Relaxed structures: Ca2Au3Ga4Al

In Ca2Au3Ga4Al, one Ga atom in 12 (site 2 of 3) was replaced by Ge, In or Sn. All runs used one cell of 30 atoms, in which the atoms and the lattice relaxed.

Ca2Au3Ga4Al (C222), relaxed in r2SCAN:
{"group": "C222", "cell": {"a": 5.882, "b": 5.886, "c": 11.467}, "sites": [["Al", "2b", 0, 0.5, 0], ["Au", "2a", 0, 0, 0], ["Au", "4k", 0.25, 0.25, 0.64], ["Ca", "4k", 0.25, 0.25, 0.2479], ["Ga", "2c", 0, 0.5, 0.5], ["Ga", "2d", 0, 0, 0.5], ["Ga", "4k", 0.25, 0.25, 0.8601]]}

Ca2Au3Ga4Al (C222), relaxed in PBEsol:
{"group": "C222", "cell": {"a": 5.826, "b": 5.828, "c": 11.491}, "sites": [["Al", "2b", 0, 0.5, 0], ["Au", "2a", 0, 0, 0], ["Au", "4k", 0.25, 0.25, 0.3593], ["Ca", "4k", 0.25, 0.25, 0.7526], ["Ga", "2c", 0, 0.5, 0.5], ["Ga", "2d", 0, 0, 0.5], ["Ga", "4k", 0.25, 0.25, 0.1409]]}

Ca2Au3Ga4Al (C222), relaxed in HSE06:
{"group": "C222", "cell": {"a": 5.883, "b": 5.888, "c": 11.616}, "sites": [["Al", "2b", 0, 0.5, 0], ["Au", "2a", 0, 0, 0], ["Au", "4k", 0.25, 0.25, 0.3588], ["Ca", "4k", 0.25, 0.25, 0.753], ["Ga", "2c", 0, 0.5, 0.5], ["Ga", "2d", 0, 0, 0.5], ["Ga", "4k", 0.25, 0.25, 0.1402]]}

Ge substituting for Ga (site 2 of 3) in Ca2Au3Ga4Al (C222), 1 in 12, relaxed in r2SCAN:
{"group": "C222", "cell": {"a": 5.892, "b": 17.671, "c": 11.451}, "sites": [["Al", "2b", 0, 0.5, 0], ["Al", "4g", 0, 0.1673, 0], ["Au", "2a", 0, 0, 0], ["Au", "4g", 0, 0.3332, 0], ["Au", "4k", 0.25, 0.25, 0.6394], ["Au", "8l", 0.2491, 0.4162, 0.3588], ["Ca", "4k", 0.25, 0.25, 0.2475], ["Ca", "8l", 0.2499, 0.4168, 0.7517], ["Ga", "2c", 0, 0.5, 0.5], ["Ga", "4h", 0, 0.1674, 0.5], ["Ga", "4h", 0, 0.3345, 0.5], ["Ga", "4k", 0.25, 0.25, 0.8597], ["Ga", "8l", 0.2499, 0.0836, 0.1393], ["Ge", "2d", 0, 0, 0.5]]}

Ge substituting for Ga (site 2 of 3) in Ca2Au3Ga4Al (C222), 1 in 12, relaxed in PBEsol:
{"group": "C222", "cell": {"a": 5.835, "b": 17.512, "c": 11.475}, "sites": [["Al", "2b", 0, 0.5, 0], ["Al", "4g", 0, 0.1672, 0], ["Au", "2a", 0, 0, 0], ["Au", "4g", 0, 0.3333, 0], ["Au", "4k", 0.25, 0.25, 0.6405], ["Au", "8l", 0.2492, 0.4162, 0.3585], ["Ca", "4k", 0.25, 0.25, 0.2469], ["Ca", "8l", 0.2496, 0.4167, 0.7521], ["Ga", "2c", 0, 0.5, 0.5], ["Ga", "4h", 0, 0.1675, 0.5], ["Ga", "4h", 0, 0.3342, 0.5], ["Ga", "4k", 0.25, 0.25, 0.8589], ["Ga", "8l", 0.2498, 0.0836, 0.1405], ["Ge", "2d", 0, 0, 0.5]]}

Ge substituting for Ga (site 2 of 3) in Ca2Au3Ga4Al (C222), 1 in 12, relaxed in HSE06:
{"group": "C222", "cell": {"a": 5.888, "b": 17.691, "c": 11.593}, "sites": [["Al", "2b", 0, 0.5, 0], ["Al", "4g", 0, 0.1675, 0], ["Au", "2a", 0, 0, 0], ["Au", "4g", 0, 0.3333, 0], ["Au", "4k", 0.25, 0.25, 0.6402], ["Au", "8l", 0.2497, 0.4166, 0.3579], ["Ca", "4k", 0.25, 0.25, 0.2465], ["Ca", "8l", 0.2498, 0.4167, 0.7521], ["Ga", "2c", 0, 0.5, 0.5], ["Ga", "4h", 0, 0.1671, 0.5], ["Ga", "4h", 0, 0.3348, 0.5], ["Ga", "4k", 0.25, 0.25, 0.8592], ["Ga", "8l", 0.2498, 0.0837, 0.1398], ["Ge", "2d", 0, 0, 0.5]]}

In substituting for Ga (site 2 of 3) in Ca2Au3Ga4Al (C222), 1 in 12, relaxed in r2SCAN:
{"group": "C222", "cell": {"a": 5.908, "b": 17.698, "c": 11.542}, "sites": [["Al", "2b", 0, 0.5, 0], ["Al", "4g", 0, 0.167, 0], ["Au", "2a", 0, 0, 0], ["Au", "4g", 0, 0.333, 0], ["Au", "4k", 0.25, 0.25, 0.6426], ["Au", "8l", 0.2367, 0.4119, 0.356], ["Ca", "4k", 0.25, 0.25, 0.245], ["Ca", "8l", 0.2473, 0.0833, 0.7554], ["Ga", "2c", 0, 0.5, 0.5], ["Ga", "4h", 0, 0.1688, 0.5], ["Ga", "4h", 0, 0.331, 0.5], ["Ga", "4k", 0.25, 0.25, 0.8612], ["Ga", "8l", 0.2491, 0.4166, 0.1379], ["In", "2d", 0, 0, 0.5]]}

In substituting for Ga (site 2 of 3) in Ca2Au3Ga4Al (C222), 1 in 12, relaxed in PBEsol:
{"group": "C222", "cell": {"a": 5.848, "b": 17.545, "c": 11.562}, "sites": [["Al", "2b", 0, 0.5, 0], ["Al", "4g", 0, 0.167, 0], ["Au", "2a", 0, 0, 0], ["Au", "4g", 0, 0.3329, 0], ["Au", "4k", 0.25, 0.25, 0.643], ["Au", "8l", 0.2362, 0.4119, 0.3553], ["Ca", "4k", 0.25, 0.25, 0.2442], ["Ca", "8l", 0.2465, 0.0832, 0.7556], ["Ga", "2c", 0, 0.5, 0.5], ["Ga", "4h", 0, 0.1687, 0.5], ["Ga", "4h", 0, 0.3313, 0.5], ["Ga", "4k", 0.25, 0.25, 0.8601], ["Ga", "8l", 0.2488, 0.4166, 0.1389], ["In", "2d", 0, 0, 0.5]]}

In substituting for Ga (site 2 of 3) in Ca2Au3Ga4Al (C222), 1 in 12, relaxed in HSE06:
{"group": "C222", "cell": {"a": 5.909, "b": 17.727, "c": 11.679}, "sites": [["Al", "2b", 0, 0.5, 0], ["Al", "4g", 0, 0.167, 0], ["Au", "2a", 0, 0, 0], ["Au", "4g", 0, 0.3329, 0], ["Au", "4k", 0.25, 0.25, 0.6435], ["Au", "8l", 0.237, 0.4121, 0.355], ["Ca", "4k", 0.25, 0.25, 0.2441], ["Ca", "8l", 0.2467, 0.0832, 0.7561], ["Ga", "2c", 0, 0.5, 0.5], ["Ga", "4h", 0, 0.169, 0.5], ["Ga", "4h", 0, 0.3315, 0.5], ["Ga", "4k", 0.25, 0.25, 0.8608], ["Ga", "8l", 0.2487, 0.4166, 0.1382], ["In", "2d", 0, 0, 0.5]]}

Sn substituting for Ga (site 2 of 3) in Ca2Au3Ga4Al (C222), 1 in 12, relaxed in r2SCAN:
{"group": "C222", "cell": {"a": 5.92, "b": 17.705, "c": 11.526}, "sites": [["Al", "2b", 0, 0.5, 0], ["Al", "4g", 0, 0.1677, 0], ["Au", "2a", 0, 0, 0], ["Au", "4g", 0, 0.3326, 0], ["Au", "4k", 0.25, 0.25, 0.6417], ["Au", "8l", 0.2374, 0.4122, 0.3553], ["Ca", "4k", 0.25, 0.25, 0.2452], ["Ca", "8l", 0.2479, 0.0832, 0.7551], ["Ga", "2c", 0, 0.5, 0.5], ["Ga", "4h", 0, 0.1695, 0.5], ["Ga", "4h", 0, 0.3325, 0.5], ["Ga", "4k", 0.25, 0.25, 0.8604], ["Ga", "8l", 0.2491, 0.4162, 0.1374], ["Sn", "2d", 0, 0, 0.5]]}

Sn substituting for Ga (site 2 of 3) in Ca2Au3Ga4Al (C222), 1 in 12, relaxed in PBEsol:
{"group": "C222", "cell": {"a": 5.862, "b": 17.546, "c": 11.544}, "sites": [["Al", "2b", 0, 0.5, 0], ["Al", "4g", 0, 0.1675, 0], ["Au", "2a", 0, 0, 0], ["Au", "4g", 0, 0.3327, 0], ["Au", "4k", 0.25, 0.25, 0.6424], ["Au", "8l", 0.2372, 0.412, 0.3549], ["Ca", "4k", 0.25, 0.25, 0.2444], ["Ca", "8l", 0.2475, 0.0831, 0.7553], ["Ga", "2c", 0, 0.5, 0.5], ["Ga", "4h", 0, 0.1696, 0.5], ["Ga", "4h", 0, 0.3323, 0.5], ["Ga", "4k", 0.25, 0.25, 0.8596], ["Ga", "8l", 0.2491, 0.4163, 0.1386], ["Sn", "2d", 0, 0, 0.5]]}

Sn substituting for Ga (site 2 of 3) in Ca2Au3Ga4Al (C222), 1 in 12, relaxed in HSE06:
{"group": "C222", "cell": {"a": 5.921, "b": 17.729, "c": 11.657}, "sites": [["Al", "2b", 0, 0.5, 0], ["Al", "4g", 0, 0.1677, 0], ["Au", "2a", 0, 0, 0], ["Au", "4g", 0, 0.3327, 0], ["Au", "4k", 0.25, 0.25, 0.6424], ["Au", "8l", 0.2384, 0.4125, 0.3546], ["Ca", "4k", 0.25, 0.25, 0.2443], ["Ca", "8l", 0.2476, 0.0831, 0.7554], ["Ga", "2c", 0, 0.5, 0.5], ["Ga", "4h", 0, 0.1697, 0.5], ["Ga", "4h", 0, 0.3331, 0.5], ["Ga", "4k", 0.25, 0.25, 0.8601], ["Ga", "8l", 0.2489, 0.4162, 0.1379], ["Sn", "2d", 0, 0, 0.5]]}
